Relaxed structures: Ta2WRu

A uniaxial stress strained Ta2WRu along [110]. Positive strain is tensile. The atoms and the rest of the lattice relaxed, so that the only stress is the imposed one.

Ta2WRu (P4/mmm), -3% uniaxial strain along [110], relaxed in PBEsol:
{"group": "Cmmm", "cell": {"a": 4.354, "b": 4.553, "c": 6.402}, "sites": [["Ru", "2c", 0, 0.5, 0.5], ["Ta", "4k", 0, 0, 0.2494], ["W", "2b", 0, 0.5, 0]]}

Ta2WRu (P4/mmm), -1.5% uniaxial strain along [110], relaxed in PBEsol:
{"group": "Cmmm", "cell": {"a": 4.421, "b": 4.52, "c": 6.377}, "sites": [["Ru", "2c", 0, 0.5, 0.5], ["Ta", "4k", 0, 0, 0.2493], ["W", "2b", 0, 0.5, 0]]}

Ta2WRu (P4/mmm), +1.5% uniaxial strain along [110], relaxed in PBEsol:
{"group": "Cmmm", "cell": {"a": 4.458, "b": 4.556, "c": 6.338}, "sites": [["Ru", "2c", 0, 0.5, 0.5], ["Ta", "4k", 0, 0, 0.2492], ["W", "2b", 0, 0.5, 0]]}

Ta2WRu (P4/mmm), +3% uniaxial strain along [110], relaxed in PBEsol:
{"group": "Cmmm", "cell": {"a": 4.429, "b": 4.623, "c": 6.323}, "sites": [["Ru", "2c", 0, 0.5, 0.5], ["Ta", "4k", 0, 0, 0.2493], ["W", "2b", 0, 0.5, 0]]}

Ta2WRu (P4/mmm), +3% uniaxial strain along [110], other dimensions held, relaxed in PBEsol:
{"group": "Cmmm", "cell": {"a": 4.488, "b": 4.623, "c": 6.356}, "sites": [["Ru", "2c", 0, 0.5, 0.5], ["Ta", "4k", 0, 0, 0.249], ["W", "2b", 0, 0.5, 0]]}
